Relaxed structures from a DFT study of interstitial F in AlAs (F-43m)

They can include metastable forms and reference structures, such as a clean host or a free molecule. Learned potentials proposed many of the starting structures, and made any amorphous part.

A periodic cell (Al27As27F, charge -1), relaxed in r2SCAN:
55
Lattice="-8.5181 0 8.5181 0 8.5181 8.5181 -8.5181 8.5181 0" pbc="T T T"
Al -0.022 0.023 0.021
Al -2.856 2.855 0.045
Al -5.708 5.705 0.052
Al -2.846 0.059 2.847
Al -5.697 2.854 2.856
Al -0.045 2.852 2.856
Al -8.527 5.691 2.858
Al -2.856 5.691 2.857
Al -5.691 8.535 2.862
As -4.272 4.27 4.278
As -7.111 7.115 4.274
As -9.946 9.952 4.285
Al -5.709 0.056 5.712
Al -8.53 2.86 5.689
Al -2.852 2.85 5.7
Al -5.693 5.689 5.697
Al -0.052 5.704 5.713
Al -8.536 8.515 5.728
Al -2.859 8.534 5.691
As -10.003 7.027 7.034
As -7.114 4.27 7.116
As -4.272 7.117 7.113
As -12.785 9.954 7.13
As -7.054 9.971 7.059
As -9.953 12.787 7.131
Al -5.687 2.858 8.532
Al -8.527 5.728 8.536
Al -2.857 5.691 8.529
Al -11.341 8.48 8.492
Al -5.726 8.512 8.545
Al -8.496 11.331 8.5
As -9.906 9.895 9.913
As -4.284 9.957 9.948
As -12.756 12.763 9.915
As -9.952 4.281 9.954
As -7.023 7.019 10.017
As -12.792 7.125 9.961
As -15.635 9.964 9.96
As -7.127 12.789 9.953
As -9.958 15.638 9.959
Al -8.484 8.478 11.346
Al -11.332 11.334 11.337
Al -14.04 14.054 11.575
As -9.957 7.123 12.792
As -12.769 9.928 12.77
As -7.125 9.957 12.789
As -15.752 12.795 12.806
As -9.916 12.769 12.762
As -12.792 15.782 12.795
F -12.904 12.943 12.896
Al -14.107 11.512 14.106
Al -11.56 14.071 14.055
As -9.96 9.967 15.635
As -15.637 15.639 15.639
As -12.804 12.797 15.748

A periodic cell (Al27As27F, charge +1), relaxed in r2SCAN:
55
Lattice="-8.5181 0 8.5181 0 8.5181 8.5181 -8.5181 8.5181 0" pbc="T T T"
Al -0.202 0.006 0.2
Al -2.793 0.334 2.796
Al -5.712 2.831 2.879
Al -2.856 5.66 2.857
Al -5.703 8.481 2.868
As -4.278 4.238 4.277
As -7.116 7.062 4.287
As -9.869 10.041 4.317
Al -11.194 5.592 5.624
Al -2.881 2.833 5.713
Al -5.703 5.631 5.703
Al -8.499 8.515 5.688
Al -2.87 8.482 5.701
Al -8.547 14.198 5.713
Al -5.96 0.034 5.963
As -7.11 4.192 7.113
As -9.916 7.085 7.08
As -4.287 7.062 7.115
As -12.789 9.855 7.099
As -7.085 9.961 7.085
As -9.948 12.743 7.115
Al -11.389 2.935 8.472
Al -8.507 5.654 8.511
Al -11.367 8.446 8.527
Al -5.687 8.515 8.498
Al -14.249 11.234 8.506
Al -8.531 11.317 8.531
Al -11.432 14.1 8.501
Al -5.712 14.196 8.547
As -9.941 4.279 9.942
As -7.075 7.084 9.918
As -9.925 9.858 9.928
As -4.313 10.038 9.868
As -12.786 12.598 9.873
As -7.116 12.743 9.948
As -12.801 7.074 9.962
As -15.679 9.906 10.007
As -10.135 15.455 10.137
Al -5.617 5.595 11.197
Al -8.47 2.937 11.392
Al -8.523 8.446 11.368
Al -11.35 11.251 11.353
Al -8.501 14.1 11.433
As -12.237 15.37 12.244
As -9.962 7.075 12.801
As -12.799 9.904 12.796
As -7.094 9.853 12.791
As -9.871 12.598 12.788
As -15.546 12.879 12.795
F -13.757 15.642 13.779
Al -8.5 11.234 14.25
Al -14.182 11.377 14.183
As -12.792 12.875 15.548
As -10.007 9.908 15.674
As -15.855 15.595 15.856

A periodic cell (Al27As27F, atomic moments summing to 0.5 μB), relaxed in r2SCAN:
55
Lattice="-8.5181 0 8.5181 0 8.5181 8.5181 -8.5181 8.5181 0" pbc="T T T"
Al -0.108 0.05 0.112
Al -2.789 0.119 2.791
Al -2.86 5.668 2.86
Al -5.71 8.505 2.863
As -4.279 4.246 4.278
As -7.119 7.079 4.28
As -9.926 9.974 4.293
Al -5.698 5.657 5.701
Al -8.53 8.502 5.692
Al -2.864 8.505 5.711
Al -11.387 11.346 5.701
Al -5.691 11.359 5.691
Al -8.551 14.204 5.726
Al -5.949 0.051 5.957
As -7.105 4.216 7.106
As -9.947 7.059 7.084
As -4.276 7.075 7.123
As -12.787 9.883 7.098
As -7.105 9.928 7.106
As -9.957 12.747 7.119
Al -8.521 5.651 8.518
Al -11.371 8.46 8.521
Al -5.69 8.501 8.53
Al -14.211 11.284 8.504
Al -8.534 11.323 8.535
Al -11.377 14.161 8.538
Al -5.723 14.202 8.55
As -7.09 7.061 9.943
As -9.935 9.869 9.936
As -4.288 9.972 9.921
As -12.776 12.649 9.88
As -9.954 4.265 9.951
As -12.805 7.087 9.963
As -15.647 9.953 9.984
As -7.117 12.746 9.957
As -9.964 15.594 9.968
Al -14.171 14.093 11.275
Al -8.514 2.887 11.4
Al -8.522 8.459 11.373
Al -11.353 11.287 11.358
Al -5.696 11.342 11.384
Al -8.529 14.163 11.378
As -12.213 15.153 12.202
As -9.966 7.086 12.806
As -12.8 9.918 12.8
As -7.091 9.876 12.787
As -9.868 12.648 12.775
As -15.609 12.826 12.815
F -13.792 15.648 13.838
Al -8.495 11.281 14.211
Al -11.275 14.09 14.16
As -9.979 9.95 15.644
As -12.812 12.825 15.604
As -15.821 15.607 15.822
Al -11.397 11.403 17.026

A periodic cell (Al27As27F, charge +1), relaxed in r2SCAN:
55
Lattice="-8.5181 0 8.5181 0 8.5181 8.5181 -8.5181 8.5181 0" pbc="T T T"
F -8.175 9.949 2.277
Al -8.474 5.73 2.8
Al -2.841 0.025 2.853
Al -2.798 5.584 2.874
Al -0.265 2.854 3.067
As -7.086 7.256 4.145
As -4.307 4.257 4.3
As -10.168 9.943 4.491
Al -8.49 2.861 5.632
Al -5.683 5.833 5.589
Al -8.543 14.078 5.631
Al -8.528 8.549 5.686
Al -5.661 11.312 5.658
Al -3.034 2.877 5.874
As -7.125 4.415 6.98
As -9.928 7.085 7.083
As -4.231 7.152 7.08
As -7.096 9.941 7.099
As -9.975 12.766 7.147
As -12.975 9.76 7.309
Al -5.604 3.271 8.443
Al -8.524 5.698 8.535
Al -2.742 5.824 8.526
Al -5.666 8.53 8.515
Al -8.516 11.341 8.529
Al -5.648 14.109 8.487
Al -11.305 8.424 8.584
As -14.956 9.728 9.276
As -9.911 4.214 9.931
As -12.694 6.937 9.932
As -7.087 7.099 9.932
As -9.925 9.916 9.946
As -4.251 9.944 9.938
As -7.094 12.764 9.938
As -9.826 15.761 9.932
As -12.654 12.926 9.968
Al -14.002 8.493 11.254
Al -11.304 11.379 11.339
Al -5.695 5.686 11.363
Al -8.511 8.486 11.363
Al -5.681 11.342 11.359
As -12.717 9.954 12.736
As -15.611 12.69 12.727
As -9.89 12.824 12.737
As -9.92 7.052 12.772
As -7.093 9.918 12.773
As -12.763 15.594 12.766
Al -5.735 8.419 14.155
Al -11.309 8.523 14.17
Al -11.34 14.175 14.182
As -15.614 15.449 15.532
As -9.881 9.962 15.574
As -12.738 12.722 15.578
Al -8.407 8.49 16.864
Al -11.331 11.323 17.024

A periodic cell (Al27As27F, charge -1), relaxed in r2SCAN:
55
Lattice="-8.5181 0 8.5181 0 8.5181 8.5181 -8.5181 8.5181 0" pbc="T T T"
Al -2.857 0.045 2.835
Al -5.697 2.877 2.843
Al -8.53 5.728 2.829
As -9.946 9.973 4.246
As -4.271 4.297 4.251
As -7.104 7.149 4.251
Al -5.689 0.034 5.668
Al -8.509 2.878 5.661
Al -2.848 2.869 5.667
Al -5.683 5.717 5.671
Al -11.345 5.772 5.657
Al -8.538 8.561 5.676
Al -5.446 11.213 5.904
F -4.282 10.192 7.045
As -7.101 4.297 7.086
As -9.925 7.139 7.101
As -4.273 7.125 7.084
As -12.783 9.97 7.092
As -7.181 9.956 7.125
As -9.953 12.817 7.089
Al -3.01 11.283 8.345
Al -8.518 0.046 8.502
Al -5.685 2.87 8.512
Al -8.55 5.671 8.538
Al -2.857 5.721 8.497
Al -14.219 5.771 8.529
Al -11.359 8.551 8.514
Al -5.698 8.558 8.511
Al -8.545 11.398 8.516
As -10.001 4.208 9.876
As -12.772 7.139 9.946
As -7.109 7.09 9.947
As -15.625 9.974 9.929
As -9.932 9.969 9.935
As -12.778 12.817 9.923
As -7.109 12.825 9.93
As -9.953 15.668 9.921
As -4.298 9.964 9.982
Al -11.336 5.676 11.327
Al -14.198 8.558 11.333
Al -11.352 11.395 11.326
Al -8.507 2.91 11.367
Al -8.527 8.515 11.353
Al -14.226 14.177 11.392
As -12.752 9.957 12.682
As -9.934 7.097 12.775
As -7.113 9.97 12.76
As -9.945 12.823 12.767
As -12.792 15.66 12.755
As -15.523 12.701 12.869
Al -11.372 8.576 14.189
Al -17.001 14.18 14.164
As -9.884 9.968 15.582
As -12.774 13.001 15.619
As -15.638 15.661 15.602

A periodic cell (Al27As27F, charge -1), relaxed in r2SCAN:
55
Lattice="-8.5181 0 8.5181 0 8.5181 8.5181 -8.5181 8.5181 0" pbc="T T T"
Al -2.836 2.834 0.019
Al -5.685 5.682 0.024
Al -8.517 8.52 0.005
Al -2.832 0.025 2.836
Al -0.018 2.837 2.839
Al -8.495 5.682 2.836
Al -2.84 5.673 2.845
Al -5.679 8.5 2.841
As -4.26 4.255 4.262
As -7.097 7.101 4.265
As -9.932 9.938 4.265
Al -5.685 0.024 5.685
Al -8.499 2.837 5.684
Al -5.677 5.674 5.683
Al -0.019 5.682 5.685
Al -8.525 8.505 5.715
Al -2.84 8.502 5.682
Al -11.356 11.352 5.685
As -9.992 7.044 7.047
As -7.099 4.262 7.103
As -4.261 7.102 7.102
As -12.775 9.934 7.107
As -7.069 9.964 7.068
As -9.932 12.775 7.103
Al -5.679 2.837 8.503
Al -8.521 5.713 8.518
Al -2.834 5.68 8.499
Al -11.323 8.505 8.514
Al -5.713 8.509 8.525
Al -8.52 11.319 8.521
As -9.938 4.262 9.939
As -12.774 7.1 9.94
As -15.612 9.942 9.943
As -4.262 9.937 9.934
As -12.775 12.78 9.86
As -7.103 12.772 9.936
As -9.938 15.617 9.939
As -7.049 7.045 9.987
As -9.969 9.962 9.973
Al -8.512 8.504 11.327
Al -5.681 11.351 11.359
Al -11.45 11.457 11.452
Al -14.076 14.083 11.483
As -9.939 7.102 12.78
As -12.777 9.869 12.777
As -7.106 9.937 12.776
As -15.696 12.776 12.785
F -12.768 12.796 12.788
As -9.851 12.777 12.772
As -12.777 15.716 12.778
Al -14.102 11.454 14.109
Al -11.49 14.068 14.066
As -9.938 9.94 15.615
As -15.617 15.62 15.619
As -12.783 12.777 15.707

A periodic cell (Al64As64F, charge -1), relaxed in r2SCAN:
129
Lattice="-11.3574 0 11.3574 0 11.3574 11.3574 -11.3574 11.3574 0" pbc="T T T"
Al -5.666 5.662 0.037
Al -8.53 8.526 0.037
Al -5.677 8.515 2.837
Al -11.355 14.197 2.84
As -4.255 4.255 4.255
As -7.098 7.094 4.257
As -9.94 9.94 4.258
As -12.776 12.777 4.259
Al -5.658 0.049 5.659
Al -5.676 5.673 5.676
Al -0.04 5.662 5.666
Al -14.184 8.514 5.674
Al -8.518 8.516 5.674
Al -2.837 8.515 5.678
Al -11.358 11.358 5.685
Al -14.194 14.194 5.685
Al -8.512 14.188 5.678
As -7.097 4.257 7.098
As -9.934 7.094 7.094
As -4.258 7.094 7.098
As -12.774 9.938 7.098
As -7.095 9.935 7.095
As -15.6 12.786 7.104
As -9.934 12.774 7.098
As -12.783 15.601 7.104
Al -8.533 0.047 8.534
Al -14.188 5.676 8.511
Al -8.519 5.672 8.519
Al -11.356 8.513 8.516
Al -5.674 8.517 8.518
Al -0.039 8.526 8.531
Al -14.224 11.319 8.536
Al -8.516 11.353 8.518
Al -17.034 14.192 8.52
Al -11.333 14.208 8.535
Al -5.679 14.189 8.51
Al -14.193 17.031 8.52
As -15.684 9.847 9.849
As -9.941 4.257 9.94
As -12.777 7.097 9.935
As -7.094 7.094 9.933
As -9.938 9.937 9.94
As -4.257 9.94 9.94
As -12.775 12.763 9.924
As -7.096 12.776 9.935
As -15.613 15.612 9.941
As -9.874 15.66 9.874
As -18.449 12.786 9.955
As -12.785 18.449 9.954
Al -14.222 8.534 11.325
Al -17.011 11.306 11.31
Al -8.535 14.208 11.334
Al -11.322 17.009 11.323
Al -11.358 5.686 11.357
Al -8.515 8.512 11.357
Al -11.362 11.355 11.364
Al -5.685 11.357 11.358
Al -19.869 14.197 11.36
Al -14.187 14.179 11.351
Al -17.032 17.03 11.358
Al -14.198 19.869 11.361
Al -11.354 22.709 11.355
As -12.776 4.261 12.775
As -15.604 7.101 12.782
As -9.937 7.096 12.776
As -18.45 9.95 12.784
As -12.771 9.916 12.773
As -7.098 9.938 12.774
As -15.613 12.746 12.75
As -21.294 12.777 12.776
As -9.922 12.761 12.778
As -4.26 12.778 12.775
As -18.45 15.608 12.775
As -12.754 15.603 12.755
As -7.103 15.602 12.781
As -15.606 18.449 12.774
As -9.953 18.449 12.784
As -12.777 21.295 12.777
Al -14.195 5.684 14.195
Al -8.513 5.674 14.186
Al -11.321 8.535 14.226
Al -5.674 8.513 14.183
Al -14.181 11.348 14.184
Al -8.536 11.316 14.229
Al -19.87 11.358 14.197
Al -2.84 11.355 14.197
Al -17.02 14.174 14.176
Al -11.35 14.177 14.187
Al -5.685 14.195 14.194
Al -14.178 17.016 14.179
Al -8.519 17.03 14.193
Al -11.36 19.869 14.197
As -12.784 7.102 15.604
As -15.611 9.937 15.611
As -12.749 12.746 15.616
As -18.451 12.775 15.609
As -7.104 12.786 15.6
As -21.294 15.617 15.618
As -15.588 15.584 15.588
As -9.94 15.611 15.613
As -18.425 18.427 15.565
As -12.773 18.45 15.607
As -15.616 21.294 15.614
As -9.842 9.839 15.692
Al -11.306 11.303 17.01
Al -17.031 11.354 17.03
Al -14.177 14.173 17.02
Al -8.518 14.192 17.035
Al -17.014 17.014 17.014
Al -11.358 17.03 17.032
Al -19.704 19.717 17.241
As -12.784 9.949 18.45
As -9.955 12.785 18.449
As -18.436 15.579 18.434
As -12.776 15.608 18.449
As -15.567 18.43 18.426
As -15.61 12.773 18.45
As -21.425 18.444 18.46
As -18.449 21.453 18.454
F -18.571 18.617 18.561
Al -17.227 19.73 19.717
Al -19.77 17.176 19.768
Al -14.197 11.357 19.869
Al -11.361 14.197 19.869
As -12.776 12.775 21.294
As -15.617 15.617 21.292
As -21.293 21.293 21.293
As -18.459 18.446 21.42
Al -14.197 14.197 22.711

A periodic cell (Al64As64F, charge +1), relaxed in r2SCAN:
129
Lattice="-11.3574 0 11.3574 0 11.3574 11.3574 -11.3574 11.3574 0" pbc="T T T"
Al -2.871 2.852 0.024
Al -8.534 8.542 0.019
Al -0.112 0.038 0.111
Al -5.693 2.875 2.833
Al -8.529 5.687 2.848
Al -2.88 0.013 2.878
Al -0.025 2.851 2.87
Al -2.851 5.689 2.851
Al -11.357 8.512 2.851
Al -5.688 8.519 2.853
Al -8.535 11.36 2.857
As -4.27 4.269 4.271
As -7.112 7.104 4.27
As -9.951 9.939 4.272
As -12.803 12.778 4.283
Al -5.591 0.147 5.59
Al -8.53 2.863 5.703
Al -2.832 2.873 5.693
Al -11.353 5.667 5.691
Al -5.686 5.692 5.685
Al -14.156 8.481 5.687
Al -8.528 8.521 5.69
Al -2.852 8.519 5.689
Al -11.366 11.358 5.689
Al -5.689 11.353 5.689
Al -8.527 14.188 5.684
As -7.109 4.275 7.107
As -9.946 7.097 7.107
As -4.269 7.103 7.11
As -12.779 9.928 7.104
As -7.109 9.938 7.109
As -15.603 12.813 7.132
As -9.945 12.773 7.106
As -12.77 15.642 7.113
Al -11.391 2.855 8.547
Al -5.704 2.863 8.529
Al -14.164 5.621 8.546
Al -8.533 5.684 8.533
Al -2.848 5.685 8.527
Al -16.882 8.389 8.524
Al -11.362 8.508 8.53
Al -5.689 8.52 8.526
Al -0.017 8.543 8.53
Al -14.185 11.353 8.521
Al -8.527 11.353 8.526
Al -2.858 11.361 8.534
Al -11.356 14.201 8.519
Al -5.684 14.189 8.527
Al -8.806 0.193 8.803
As -12.787 7.092 9.947
As -7.106 7.098 9.945
As -15.617 9.94 9.932
As -9.946 9.932 9.945
As -4.271 9.937 9.949
As -12.775 12.779 9.937
As -7.105 12.772 9.943
As -15.618 15.611 9.941
As -9.934 15.624 9.935
As -12.776 18.456 9.937
As -9.954 4.266 9.952
As -18.464 12.807 9.979
Al -8.548 2.855 11.389
Al -17.056 5.707 11.354
Al -11.375 5.676 11.376
Al -5.69 5.666 11.352
Al -14.2 8.513 11.368
Al -8.529 8.51 11.36
Al -2.851 8.509 11.354
Al -17.053 11.342 11.368
Al -11.359 11.356 11.359
Al -5.688 11.357 11.365
Al -14.199 14.189 11.359
Al -8.517 14.201 11.354
Al -11.359 17.033 11.356
As -12.798 4.263 12.796
As -15.629 7.107 12.784
As -9.946 7.094 12.785
As -18.468 9.944 12.794
As -12.78 9.94 12.778
As -7.105 9.929 12.78
As -21.321 12.791 12.814
As -15.617 12.76 12.769
As -9.934 12.78 12.773
As -4.286 12.78 12.801
As -18.453 15.596 12.774
As -12.774 15.609 12.775
As -7.115 15.642 12.77
As -15.61 18.43 12.763
As -9.945 18.456 12.776
As -12.846 21.276 12.843
Al -8.548 5.62 14.163
Al -11.369 8.514 14.198
Al -5.687 8.481 14.155
Al -14.202 11.348 14.203
Al -8.521 11.353 14.185
Al -17.041 14.169 14.192
Al -11.357 14.188 14.198
Al -14.195 17.019 14.195
As -18.423 18.353 15.534
As -12.784 7.108 15.628
As -15.626 9.939 15.626
As -9.931 9.938 15.617
As -18.462 12.773 15.624
As -12.768 12.761 15.617
As -7.132 12.814 15.602
As -21.313 15.62 15.642
As -15.603 15.578 15.6
As -9.942 15.613 15.618
As -12.764 18.43 15.61
As -15.642 21.227 15.641
Al -8.521 8.388 16.881
Al -14.194 14.17 17.038
Al -17.022 16.973 17.02
Al -11.353 5.707 17.055
Al -11.368 11.341 17.052
As -18.014 20.939 18.015
As -15.539 18.353 18.422
As -12.795 9.945 18.467
As -15.625 12.774 18.462
As -9.982 12.809 18.463
As -18.459 15.606 18.459
As -12.776 15.595 18.451
As -21.268 18.497 18.47
F -19.345 21.609 19.336
Al -19.869 17.035 19.869
As -12.817 12.792 21.32
As -15.644 15.623 21.312
As -18.472 18.497 21.269
As -21.446 21.308 21.445

A periodic cell (Al64As64F, atomic moments summing to 0.5 μB), relaxed in r2SCAN:
129
Lattice="-11.3574 0 11.3574 0 11.3574 11.3574 -11.3574 11.3574 0" pbc="T T T"
Al -2.866 2.863 0.006
Al -8.548 8.543 0.011
Al -0.128 0.05 0.129
Al -2.834 0.016 2.835
Al -5.683 2.867 2.825
Al -11.349 8.504 2.847
Al -5.681 8.518 2.84
Al -8.527 11.359 2.844
Al -0.007 2.864 2.867
As -4.257 4.272 4.256
As -7.1 7.098 4.26
As -9.94 9.938 4.263
As -12.781 12.789 4.268
Al -5.57 0.085 5.57
Al -8.51 2.829 5.698
Al -2.825 2.867 5.684
Al -5.678 5.681 5.678
Al -8.517 8.517 5.68
Al -2.841 8.517 5.68
Al -11.359 11.36 5.679
Al -5.679 11.354 5.678
As -7.101 4.264 7.1
As -9.937 7.096 7.097
As -4.261 7.098 7.1
As -12.775 9.932 7.093
As -7.099 9.938 7.099
As -15.596 12.802 7.103
As -9.934 12.778 7.095
As -12.756 15.635 7.101
Al -5.696 2.832 8.51
Al -8.522 5.678 8.523
Al -11.357 8.512 8.517
Al -5.68 8.517 8.518
Al -0.013 8.544 8.549
Al -14.191 11.35 8.511
Al -8.518 11.357 8.518
Al -2.845 11.359 8.526
Al -11.349 14.198 8.516
Al -14.203 17.026 8.518
Al -8.804 0.101 8.819
As -9.939 4.253 9.939
As -12.775 7.089 9.933
As -7.098 7.096 9.937
As -15.62 9.929 9.914
As -9.934 9.932 9.934
As -4.263 9.937 9.939
As -12.77 12.772 9.927
As -7.095 12.777 9.934
As -15.62 15.595 9.928
As -9.928 15.624 9.927
As -12.782 18.439 9.934
As -18.465 12.778 9.952
Al -14.197 8.515 11.345
Al -2.848 8.503 11.349
Al -17.046 11.335 11.348
Al -8.515 14.198 11.349
Al -17.036 17.019 11.344
Al -11.358 5.678 11.357
Al -8.517 8.512 11.357
Al -11.351 11.353 11.35
Al -5.679 11.359 11.359
Al -19.884 14.189 11.364
Al -14.194 14.181 11.35
Al -11.355 17.027 11.355
As -12.781 4.268 12.781
As -15.621 7.107 12.769
As -9.935 7.088 12.773
As -18.465 9.939 12.784
As -12.767 9.926 12.765
As -7.093 9.932 12.775
As -15.61 12.749 12.759
As -21.312 12.799 12.81
As -9.928 12.772 12.769
As -4.267 12.788 12.78
As -18.444 15.581 12.755
As -12.77 15.598 12.769
As -7.1 15.635 12.757
As -15.612 18.432 12.763
As -9.934 18.439 12.782
As -12.828 21.265 12.827
Al -14.196 5.693 14.195
Al -11.347 8.514 14.195
Al -14.186 11.341 14.188
Al -8.511 11.35 14.19
Al -17.026 14.166 14.184
Al -11.35 14.181 14.194
Al -19.877 16.979 14.151
Al -14.187 17.018 14.187
Al -8.517 17.026 14.203
Al -17.026 19.855 14.179
As -18.434 18.358 15.53
As -12.771 7.106 15.621
As -15.615 9.938 15.614
As -9.919 9.93 15.617
As -12.758 12.749 15.611
As -18.457 12.773 15.616
As -7.102 12.801 15.595
As -21.296 15.631 15.634
As -15.597 15.58 15.596
As -9.927 15.593 15.621
As -12.762 18.431 15.611
As -15.565 21.28 15.566
Al -19.838 19.788 16.931
Al -11.348 11.334 17.048
Al -19.872 14.198 17.036
Al -14.184 14.166 17.026
Al -17.015 16.997 17.015
Al -11.344 17.018 17.035
Al -14.177 19.855 17.026
Al -22.692 17.074 17.058
As -17.902 20.858 17.894
As -12.75 15.575 18.443
As -15.527 18.354 18.433
As -12.787 9.938 18.464
As -15.617 12.772 18.456
As -9.943 12.767 18.47
As -18.457 15.62 18.457
As -21.272 18.511 18.473
F -19.483 21.394 19.542
Al -16.932 19.787 19.831
Al -17.036 14.197 19.872
Al -11.358 14.184 19.884
Al -14.147 16.975 19.875
Al -19.869 17.054 19.869
As -12.809 12.798 21.312
As -15.633 15.631 21.294
As -18.47 18.509 21.27
As -21.509 21.306 21.508
Al -17.057 17.073 22.692

A periodic cell (Al64As64F, charge -1), relaxed in r2SCAN:
129
Lattice="-11.3574 0 11.3574 0 11.3574 11.3574 -11.3574 11.3574 0" pbc="T T T"
Al -11.355 11.357 0
Al -2.839 0 2.838
Al -5.678 2.839 2.843
Al -8.512 5.684 2.845
Al -2.835 5.676 2.843
Al -5.698 8.513 2.838
Al -8.515 11.355 2.841
As -4.26 4.255 4.258
As -7.098 7.09 4.264
As -9.938 9.934 4.262
As -12.777 12.778 4.259
Al -11.352 5.679 5.682
Al -5.684 5.663 5.69
Al -0.006 5.678 5.672
Al -8.513 8.514 5.682
Al -17.034 11.355 5.678
Al -11.355 11.358 5.679
Al -5.702 11.359 5.686
Al -14.199 14.195 5.682
As -7.112 4.234 7.096
As -9.932 7.098 7.103
As -4.257 7.076 7.104
As -12.773 9.934 7.094
As -7.101 9.933 7.112
As -15.619 12.779 7.102
As -9.934 12.778 7.101
As -12.775 15.615 7.098
Al -14.188 5.683 8.523
Al -8.515 5.663 8.519
Al -17.037 8.531 8.521
Al -11.354 8.515 8.52
Al -5.674 8.499 8.517
Al -14.193 11.355 8.518
Al -8.513 11.352 8.52
Al -2.844 11.361 8.536
Al -17.042 14.194 8.532
Al -11.362 14.196 8.518
Al -14.203 17.019 8.53
Al -11.358 19.877 8.529
As -9.939 4.235 9.923
As -12.768 7.087 9.935
As -7.096 7.085 9.94
As -15.62 9.943 9.935
As -9.921 9.933 9.93
As -4.266 9.934 9.941
As -18.447 12.758 9.945
As -12.78 12.785 9.933
As -7.097 12.781 9.937
As -9.939 15.618 9.937
As -12.778 18.454 9.937
As -15.604 15.589 9.961
Al -14.196 8.512 11.331
Al -11.345 11.361 11.328
Al -19.86 14.194 11.35
Al -14.191 2.84 11.357
Al -17.033 5.681 11.359
Al -11.343 5.665 11.354
Al -19.873 8.53 11.354
Al -8.52 8.499 11.362
Al -2.841 8.513 11.357
Al -16.99 11.381 11.402
Al -5.679 11.353 11.353
Al -14.219 14.14 11.412
Al -8.519 14.196 11.359
Al -17.036 17.015 11.358
Al -11.362 17.041 11.352
As -12.747 9.913 12.68
As -12.776 4.256 12.777
As -15.613 7.102 12.776
As -9.936 7.082 12.783
As -18.456 9.941 12.772
As -7.09 9.934 12.764
As -21.289 12.78 12.775
As -9.938 12.78 12.777
As -4.26 12.778 12.774
As -18.432 15.588 12.788
As -12.782 15.633 12.757
As -7.097 15.619 12.779
As -15.621 18.452 12.773
As -9.932 18.458 12.771
As -12.778 21.293 12.778
As -15.508 12.662 12.885
Al -11.37 8.546 14.203
Al -5.679 8.514 14.194
Al -8.494 11.361 14.188
Al -16.98 14.14 14.174
Al -22.71 14.196 14.195
Al -11.332 14.261 14.177
Al -19.864 17.021 14.187
Al -14.196 17.036 14.196
Al -11.354 19.871 14.195
Al -13.956 11.173 14.43
As -12.778 7.077 15.615
As -15.7 9.911 15.646
As -9.864 9.923 15.594
F -12.791 10.167 15.574
As -18.458 12.785 15.614
As -7.093 12.784 15.619
As -12.767 12.973 15.626
As -21.293 15.616 15.617
As -15.635 15.633 15.61
As -9.913 15.635 15.624
As -18.454 18.451 15.614
As -12.774 18.456 15.617
As -15.613 21.292 15.614
Al -11.526 11.241 16.863
Al -14.195 8.533 17.032
Al -19.875 14.196 17.03
Al -17.039 17.041 17.03
Al -19.858 19.875 17.036
Al -14.198 19.869 17.038
Al -8.555 14.154 17.057
Al -14.215 14.262 17.06
As -10.01 12.689 18.382
As -12.799 9.923 18.522
As -15.616 12.781 18.453
As -18.456 15.619 18.452
As -12.767 15.635 18.478
As -21.296 18.459 18.453
As -15.621 18.457 18.463
As -18.454 21.3 18.46
Al -11.335 14.155 19.837
Al -8.541 11.378 19.851
Al -17.033 14.198 19.873
Al -19.877 17.038 19.873
As -12.773 12.784 21.299
As -15.613 15.619 21.295
As -18.455 18.459 21.294
As -21.292 21.299 21.294
